Computed properties of GaSbSeTe2 (C2)

This crystal was derived from BiSbSeTe2 (C2; itself made from Sb2Te3 by substitution) by replacing Bi by Ga.

How was it computed?
PBEsol: plane-wave DFT (VASP), gave the structure
r2SCAN: meta-GGA DFT (VASP), at the PBEsol geometry

Computing times, on virtual CPUs of a shared Intel Xeon server
Method | k-points | One run
PBEsol (VASP) | 5×5×5 | 4.6 min on 1 CPU
r2SCAN (VASP) | 5×5×5 | 9.1 min on 1 CPU
HSE06 (VASP) | 3×3×3 | 2.5 min on 16 CPUs
One run is the wall time to compute the 10-atom cell from scratch, at fixed geometry with those k-points, plus any analysis of its bands, orbitals and charges, which differs between methods.

The cell's proportions changed by 33% as it relaxed. A machine-learned potential finds that this structure, once disturbed, distorts and gains at least 55 meV per atom. The density of states is a broadened average over interpolated bands, and can be 20% or more from the value at the Fermi level itself.

Where are the atoms?
The crystal is monoclinic (C2). Its primitive cell in POSCAR format:
GaSbSeTe2
1.0
5.5405 -3.498 0.8399
5.5405 3.498 0.8399
-1.0935 0 7.2181
Se Sb Te Ga
2 2 4 2
Direct
0.1469 0.226 0.7426
0.774 0.8531 0.2574
0.5204 0.8085 0.9986
0.1915 0.4796 0.0014
0.8082 0.8694 0.7289
0.1306 0.1918 0.2711
0.4376 0.5624 0.5
0.6728 0.3272 0
0.4705 0.1525 0.5032
0.8475 0.5295 0.4968

What does the calculation predict?
Formation energy (eV/atom): PBEsol gives −0.115
Volume per atom (Å³): PBEsol gives 28.62
Density of states at E_F (states/eV per atom): PBEsol gives 0.23, r2SCAN gives 0.16

It has no band gap in PBEsol. The machine-learned potential SevenNet-l3i5 has no result, as it relaxes the crystal to another structure.